Relaxed structures: Pb2Sn8Se5Te5

One point defect at a time was put into Pb2Sn8Se5Te5: Te vacancy (site 3 of 5); Sn-on-Pb antisite (next to 6 Se); Pb vacancy (next to 5 Se and 1 Te). The perfect cell has 40 atoms. Its lattice was held, and the atoms relaxed.

A neutral Te vacancy (site 3 of 5) in Pb2Sn8Se5Te5 (P1), 40-atom cell, relaxed in r2SCAN:
39
Lattice="-0.001 8.7663 0.0005 -1.2166 0.0006 8.9837 15.6957 -2.1934 -0.0524" pbc="T T T"
Se 3.032 0.024 0.085
Pb -0.016 4.354 0.116
Pb 15.661 6.545 0.117
Se 2.976 4.128 0.47
Sn 6.064 0.032 0.886
Sn 6.116 4.403 0.916
Te 9.123 0.021 1.219
Te 9.136 4.415 1.249
Sn 12.427 0.156 1.744
Sn 12.481 4.193 1.765
Se 15.311 -0.007 2.084
Se 15.297 4.258 2.084
Sn 2.69 2.415 2.634
Sn 2.774 6.588 2.857
Te 5.796 2.194 2.993
Te 5.815 6.599 2.979
Sn 8.919 2.251 3.603
Te 12.027 2.154 3.949
Sn 9.835 6.639 4.011
Se 2.571 4.412 4.585
Pb -0.571 8.708 4.639
Pb -0.559 4.347 4.688
Se 2.33 -0.248 4.938
Sn 5.567 -0.007 5.396
Sn 5.461 4.433 5.352
Te 8.627 -0.011 5.689
Te 8.686 4.472 5.662
Sn 11.73 4.888 6.246
Sn 11.792 -0.474 6.305
Se 14.741 -0.141 6.579
Se -0.884 6.558 6.657
Sn 1.987 6.798 7.131
Sn 2.037 2.21 7.395
Te 5.209 2.207 7.453
Te 5.253 6.573 7.483
Sn 8.254 6.622 8.149
Sn 8.348 2.232 8.248
Se 11.414 6.544 8.396
Se 11.317 2.173 8.865

A neutral Te vacancy (site 3 of 5) in Pb2Sn8Se5Te5 (P1), 40-atom cell, relaxed in PBEsol:
39
Lattice="-0.0009 8.6982 0.001 -1.1927 0.0011 8.6902 15.4666 -2.1762 -0.0402" pbc="T T T"
Pb 0.015 4.393 0.041
Pb 0.004 0.028 0.089
Se 3.017 0.002 0.269
Se 3.002 4.23 0.409
Sn 5.962 0.029 0.821
Sn 5.982 4.352 0.836
Te 9.047 -0.037 1.283
Te 9.05 4.357 1.288
Sn 12.23 0.145 1.622
Sn 12.262 4.163 1.619
Se 15.13 0.014 2.088
Se 15.11 4.275 2.116
Sn 2.613 2.348 2.565
Sn 2.724 6.533 2.685
Te 5.684 2.148 2.967
Te 5.77 6.51 2.955
Sn 8.768 2.2 3.471
Sn 9.625 6.538 3.793
Te 11.813 2.13 3.893
Pb -0.603 0.028 4.415
Pb -0.529 4.389 4.43
Se 2.499 4.349 4.618
Se 2.34 -0.112 4.743
Sn 5.371 4.398 5.148
Sn 5.384 -0.019 5.161
Te 8.484 -0.055 5.568
Te 8.521 4.377 5.569
Sn 11.603 4.736 6.033
Sn 11.618 -0.375 6.06
Se 14.555 4.362 6.44
Se 14.535 -0.08 6.466
Sn 2.002 6.695 6.927
Sn 2.031 2.189 7.052
Te 5.139 2.153 7.288
Te 5.141 6.498 7.318
Sn 8.262 2.181 7.941
Sn 8.227 6.544 7.857
Se 11.22 6.483 8.209
Se 11.213 2.14 8.364

A neutral Sn-on-Pb antisite (next to 6 Se) in Pb2Sn8Se5Te5 (P1), 40-atom cell, relaxed in r2SCAN:
40
Lattice="-0.001 8.7663 0.0005 -1.2166 0.0006 8.9837 15.6957 -2.1934 -0.0524" pbc="T T T"
Se 3.021 -0.001 0.628
Se 3.028 4.383 0.666
Sn 6.062 -0.004 0.833
Sn 6.115 4.383 0.842
Te 9.207 -0.002 1.439
Te 9.208 4.382 1.438
Sn 12.456 -0.006 1.516
Sn 12.476 4.381 1.514
Se 15.372 0.03 2.215
Se 15.368 4.356 2.207
Sn 2.672 2.188 2.418
Sn 2.674 6.578 2.423
Te 5.769 2.193 3.258
Te 5.768 6.576 3.257
Sn 8.885 2.186 3.491
Sn 8.879 6.576 3.494
Te 12.016 2.191 4.129
Te 12.017 6.574 4.129
Pb -0.513 0 4.269
Pb -0.517 4.381 4.259
Se 2.493 -0.001 5.203
Se 2.488 4.384 5.199
Sn 5.446 0 5.337
Sn 5.413 4.38 5.333
Te 8.636 -0.001 5.931
Te 8.637 4.383 5.933
Sn 11.794 -0.004 6.204
Sn 11.778 4.388 6.205
Se -0.88 2.125 6.811
Se -0.873 6.65 6.819
Sn 2.109 2.181 6.989
Sn 2.11 6.587 6.988
Te 5.259 2.192 7.759
Te 5.269 6.578 7.761
Sn 8.372 2.19 8.003
Sn 8.394 6.573 8
Sn 14.505 6.571 8.643
Se 11.438 2.189 8.678
Se 11.487 6.572 8.656
Pb -1.189 4.383 8.796

A neutral Sn-on-Pb antisite (next to 6 Se) in Pb2Sn8Se5Te5 (P1), 40-atom cell, relaxed in PBEsol:
40
Lattice="-0.0009 8.6982 0.001 -1.1927 0.0011 8.6902 15.4666 -2.1762 -0.0402" pbc="T T T"
Se 2.968 0.002 0.505
Se 3.012 4.347 0.528
Sn 5.94 0 0.839
Sn 5.963 4.349 0.847
Te 9.078 -0.004 1.32
Te 9.091 4.346 1.324
Sn 12.251 -0.003 1.564
Sn 12.258 4.347 1.566
Se 15.152 -0.006 2.113
Se 15.154 4.352 2.12
Sn 2.631 2.179 2.442
Sn 2.631 6.526 2.444
Te 5.701 2.174 3.073
Te 5.698 6.526 3.073
Sn 8.793 2.173 3.446
Sn 8.788 6.521 3.448
Te 11.837 2.171 3.921
Te 11.832 6.52 3.916
Pb -0.495 0.001 4.276
Pb -0.494 4.35 4.26
Se 2.476 -0.002 4.893
Se 2.468 4.352 4.89
Sn 5.373 0.001 5.201
Sn 5.364 4.351 5.197
Te 8.514 -0.004 5.672
Te 8.51 4.347 5.671
Sn 11.639 -0.003 6.121
Sn 11.638 4.356 6.12
Se -0.889 2.131 6.565
Se -0.887 6.57 6.56
Sn 2.074 2.172 6.819
Sn 2.08 6.534 6.818
Te 5.173 2.176 7.428
Te 5.184 6.526 7.43
Sn 8.301 2.173 7.807
Sn 8.324 6.522 7.808
Se 11.241 2.169 8.277
Se 11.282 6.52 8.28
Sn -1.157 0.003 8.589
Pb -1.166 4.351 8.62

A neutral Pb vacancy (next to 5 Se and 1 Te) in Pb2Sn8Se5Te5 (P1), 40-atom cell, relaxed in r2SCAN:
39
Lattice="-0.001 8.7663 0.0005 -1.2166 0.0006 8.9837 15.6957 -2.1934 -0.0524" pbc="T T T"
Se 3.026 0.008 0.632
Se 3.044 4.377 0.664
Sn 6.081 -0.004 0.904
Sn 6.024 4.383 0.918
Te 9.196 0.003 1.448
Te 9.185 4.389 1.449
Sn 12.597 -0.014 1.511
Sn 12.603 4.38 1.531
Se 15.366 0.056 2.086
Se 15.347 4.315 2.083
Sn 2.55 2.169 2.408
Sn 2.608 6.584 2.438
Te 5.73 2.196 3.266
Te 5.723 6.586 3.259
Sn 8.865 2.189 3.557
Sn 9.124 6.567 3.62
Te 12.006 2.197 4.098
Te 12.099 6.575 4.08
Pb -0.514 4.383 4.179
Se 2.461 -0.002 5.137
Se 2.472 4.396 5.152
Sn 5.229 -0.012 5.4
Sn 5.386 4.395 5.388
Te 8.68 0.009 5.948
Te 8.639 4.385 5.943
Sn 11.93 -0.031 6.181
Sn 11.967 4.404 6.167
Se -0.857 2.182 6.749
Se -0.876 6.581 6.738
Sn 1.977 2.162 6.917
Sn 1.969 6.599 6.905
Te 5.246 2.201 7.765
Te 5.238 6.58 7.762
Sn 8.458 2.18 8.083
Sn 8.391 6.576 8.051
Se 11.395 2.187 8.633
Se 11.429 6.583 8.637
Pb -1.156 -0.003 8.742
Pb -1.177 4.384 8.867

A neutral Pb vacancy (next to 5 Se and 1 Te) in Pb2Sn8Se5Te5 (P1), 40-atom cell, relaxed in PBEsol:
39
Lattice="-0.0009 8.6982 0.001 -1.1927 0.0011 8.6902 15.4666 -2.1762 -0.0402" pbc="T T T"
Se 3.019 0.007 0.506
Se 3.027 4.334 0.56
Sn 5.96 -0.009 0.88
Sn 5.917 4.345 0.881
Te 9.091 0.01 1.324
Te 9.088 4.359 1.317
Sn 12.358 -0.006 1.581
Sn 12.356 4.337 1.593
Se 15.147 0.03 2.082
Se 15.152 4.321 2.082
Sn 2.529 2.172 2.434
Sn 2.575 6.504 2.464
Te 5.669 2.17 3.078
Te 5.715 6.527 3.074
Sn 8.758 2.181 3.476
Sn 8.993 6.533 3.507
Te 11.812 2.192 3.889
Te 11.941 6.533 3.895
Pb -0.511 4.335 4.276
Se 2.442 -0.011 4.886
Se 2.476 4.358 4.87
Sn 5.205 -0.018 5.212
Sn 5.363 4.351 5.224
Te 8.521 0.013 5.666
Te 8.526 4.358 5.672
Sn 11.716 -0.035 6.103
Sn 11.752 4.368 6.103
Se -0.873 2.185 6.522
Se -0.877 6.518 6.521
Sn 1.97 2.113 6.775
Sn 1.967 6.569 6.762
Te 5.168 2.18 7.428
Te 5.158 6.518 7.435
Sn 8.333 2.175 7.832
Sn 8.279 6.538 7.827
Se 11.216 2.189 8.25
Se 11.23 6.544 8.249
Pb -1.172 4.35 8.647
Pb -1.167 8.682 8.627
